Relaxed structures: Sn2GeSi

One point defect at a time was put into Sn2GeSi: Si vacancy; Ge vacancy; Ge-on-Sn antisite (next to 1 Ge and 3 Sn). The perfect cell has 32 atoms. Its lattice was held, and the atoms relaxed.

A neutral Si vacancy in Sn2GeSi (P-3m1), 32-atom cell, relaxed in r2SCAN:
{"group": "P3m1", "cell": {"a": 8.502, "c": 14.306}, "sites": [["Ge", "1b", "1/3", "2/3", 0.7817], ["Ge", "1c", "2/3", "1/3", 0.2371], ["Ge", "3d", 0.1629, 0.3257, 0.2374], ["Ge", "3d", 0.3323, 0.1661, 0.7718], ["Si", "1c", "2/3", "1/3", 0.7246], ["Si", "3d", 0.1694, 0.3388, 0.7234], ["Si", "3d", 0.3278, 0.1639, 0.2846], ["Sn", "1b", "1/3", "2/3", 0.3176], ["Sn", "1b", "1/3", "2/3", 0.9676], ["Sn", "1c", "2/3", "1/3", 0.0494], ["Sn", "1c", "2/3", "1/3", 0.5414], ["Sn", "3d", 0.1647, 0.3294, 0.0509], ["Sn", "3d", 0.2047, 0.4094, 0.539], ["Sn", "3d", 0.3151, 0.1576, 0.4686], ["Sn", "3d", 0.3335, 0.1668, 0.9595]]}

A neutral Si vacancy in Sn2GeSi (P-3m1), 32-atom cell, relaxed in PBEsol:
{"group": "P3m1", "cell": {"a": 8.446, "c": 14.296}, "sites": [["Ge", "1b", "1/3", "2/3", 0.7802], ["Ge", "1c", "2/3", "1/3", 0.2408], ["Ge", "3d", 0.1643, 0.3287, 0.239], ["Ge", "3d", 0.3319, 0.1659, 0.7699], ["Si", "1c", "2/3", "1/3", 0.7232], ["Si", "3d", 0.1695, 0.3389, 0.722], ["Si", "3d", 0.3264, 0.1632, 0.2849], ["Sn", "1b", "1/3", "2/3", 0.3243], ["Sn", "1b", "1/3", "2/3", 0.966], ["Sn", "1c", "2/3", "1/3", 0.0526], ["Sn", "1c", "2/3", "1/3", 0.5397], ["Sn", "3d", 0.1642, 0.3284, 0.0525], ["Sn", "3d", 0.2082, 0.4163, 0.5382], ["Sn", "3d", 0.3065, 0.1533, 0.4686], ["Sn", "3d", 0.3349, 0.1674, 0.9575]]}

A neutral Ge vacancy in Sn2GeSi (P-3m1), 32-atom cell, relaxed in r2SCAN:
{"group": "P3m1", "cell": {"a": 8.502, "c": 14.306}, "sites": [["Ge", "1c", "2/3", "1/3", 0.7711], ["Ge", "3d", 0.0042, 0.5021, 0.218], ["Ge", "3d", 0.1642, 0.3283, 0.7733], ["Si", "1a", 0, 0, 0.715], ["Si", "1c", "2/3", "1/3", 0.2666], ["Si", "3d", 0.0011, 0.5005, 0.7236], ["Si", "3d", 0.1697, 0.3395, 0.266], ["Sn", "1a", 0, 0, 0.191], ["Sn", "1a", 0, 0, 0.5331], ["Sn", "1c", "2/3", "1/3", 0.4501], ["Sn", "1c", "2/3", "1/3", 0.9583], ["Sn", "3d", 0.0201, 0.5101, 0.0303], ["Sn", "3d", 0.127, 0.254, 0.9619], ["Sn", "3d", 0.1684, 0.3367, 0.4487], ["Sn", "3d", 0.5001, 0.0002, 0.5402]]}

A neutral Ge vacancy in Sn2GeSi (P-3m1), 32-atom cell, relaxed in PBEsol:
{"group": "P3m1", "cell": {"a": 8.446, "c": 14.296}, "sites": [["Ge", "1c", "2/3", "1/3", 0.7718], ["Ge", "3d", 0.005, 0.5025, 0.2181], ["Ge", "3d", 0.1643, 0.3286, 0.7744], ["Si", "1a", 0, 0, 0.7167], ["Si", "1c", "2/3", "1/3", 0.2642], ["Si", "3d", 0.0015, 0.5007, 0.7253], ["Si", "3d", 0.1684, 0.3367, 0.2643], ["Sn", "1a", 0, 0, 0.1845], ["Sn", "1a", 0, 0, 0.5349], ["Sn", "1c", "2/3", "1/3", 0.4479], ["Sn", "1c", "2/3", "1/3", 0.9594], ["Sn", "3d", 0.0279, 0.5139, 0.0305], ["Sn", "3d", 0.1242, 0.2484, 0.9626], ["Sn", "3d", 0.1684, 0.3369, 0.4468], ["Sn", "3d", 0.5002, 0.0004, 0.5419]]}

A neutral Ge-on-Sn antisite (next to 1 Ge and 3 Sn) in Sn2GeSi (P-3m1), 32-atom cell, relaxed in r2SCAN:
{"group": "P3m1", "cell": {"a": 8.502, "c": 14.306}, "sites": [["Ge", "1a", 0, 0, 0.0397], ["Ge", "1a", 0, 0, 0.2172], ["Ge", "1c", "2/3", "1/3", 0.7714], ["Ge", "3d", 0.1655, 0.3311, 0.7756], ["Ge", "3d", 0.5004, 0.0009, 0.227], ["Si", "1a", 0, 0, 0.7244], ["Si", "1c", "2/3", "1/3", 0.2773], ["Si", "3d", 0.0012, 0.5006, 0.7254], ["Si", "3d", 0.166, 0.332, 0.2729], ["Sn", "1a", 0, 0, 0.5427], ["Sn", "1c", "2/3", "1/3", 0.4595], ["Sn", "1c", "2/3", "1/3", 0.957], ["Sn", "3d", 0.0026, 0.5013, 0.5425], ["Sn", "3d", 0.1604, 0.3209, 0.9631], ["Sn", "3d", 0.1658, 0.3316, 0.4556], ["Sn", "3d", 0.5004, 0.0009, 0.0414]]}

A neutral Ge-on-Sn antisite (next to 1 Ge and 3 Sn) in Sn2GeSi (P-3m1), 32-atom cell, relaxed in PBEsol:
{"group": "P3m1", "cell": {"a": 8.446, "c": 14.296}, "sites": [["Ge", "1a", 0, 0, 0.0405], ["Ge", "1a", 0, 0, 0.2175], ["Ge", "1c", "2/3", "1/3", 0.7702], ["Ge", "3d", 0.1657, 0.3313, 0.7749], ["Ge", "3d", 0.5005, 0.0009, 0.228], ["Si", "1a", 0, 0, 0.7251], ["Si", "1c", "2/3", "1/3", 0.2772], ["Si", "3d", 0.0015, 0.5007, 0.7256], ["Si", "3d", 0.1658, 0.3316, 0.2725], ["Sn", "1a", 0, 0, 0.5439], ["Sn", "1c", "2/3", "1/3", 0.459], ["Sn", "1c", "2/3", "1/3", 0.9556], ["Sn", "3d", 0.0032, 0.5016, 0.5434], ["Sn", "3d", 0.1604, 0.3207, 0.962], ["Sn", "3d", 0.1656, 0.3311, 0.4546], ["Sn", "3d", 0.5004, 0.0007, 0.0427]]}
